W2Ir3Ni3 (P-6m2)

This crystal was built from W2Ir3Co3 (P-6m2) by replacing Co by Ni.

How was it computed?
We optimised the atoms and lattice with plane-wave PBEsol in VASP, keeping the symmetry. For comparison we relaxed it with the machine-learned potential SevenNet-l3i5.

Computing times, on virtual CPUs of a shared Intel Xeon server
Method | k-points | One run
PBEsol (VASP) | 8×8×9 | not given
r2SCAN (GPAW) | 8×8×9 | 3.3 min on 8 CPUs
MS0 (VASP) | 8×8×9 | not given
SevenNet-l3i5 | n/a | under 1 s on 1 CPU
PBEsol+DMFT (w2dynamics) | 10×10×10 | not given
One run is the wall time to compute the 8-atom cell from scratch, at fixed geometry with those k-points, plus any analysis of its bands, orbitals and charges, which differs between methods. DMFT's k-points and times are for primitive cells, which can have fewer atoms, and one run covers its bands and all the iterations of its loop.

The properties listed below are for a state with no moment on Ni. The density of states is a broadened average over interpolated bands, and can be 20% or more from the value at the Fermi level itself.

Where are the atoms?
The crystal is hexagonal (P-6m2). Its primitive cell in JSON:
{"lattice_angstrom": [[-4.6421, 0.0, 2.6801], [4.6421, 0.0, 2.6801], [0.0, 4.2245, 0.0]], "species": ["Ni", "Ni", "Ni", "W", "W", "Ir", "Ir", "Ir"], "fractional": [[0.4957, 0.5043, 0.0], [0.0085, 0.5043, 0.0], [0.4957, 0.9915, 0.0], [0.0, 0.0, 0.0], [0.3333, 0.6667, 0.5], [0.8298, 0.1702, 0.5], [0.3403, 0.1702, 0.5], [0.8298, 0.6597, 0.5]]}

What does the calculation predict?
Method | Formation energy (eV/atom) | Volume per atom (Å³) | Bulk modulus (GPa) | Density of states at E_F (states/eV per atom)
PBEsol | −0.232 | 13.14 | n/a | 0.76
SevenNet-l3i5 | −0.216 | 13.57 | 312 | n/a

It has no band gap in PBEsol, and the states at the Fermi level are mainly Ni d and Ir d. Dynamical mean-field theory (PBEsol+DMFT in w2dynamics; U = 8.5 eV and J = 0.93 eV on Ni d) describes the paramagnet at 600 K. Such results depend on U and J. The paramagnet is a Fermi liquid. It has a mass enhancement of 1.2 and no large unscreened d moment.

What is known of its stability?
At 0 K, SevenNet-l3i5 finds no imaginary vibration in a supercell of 64 atoms.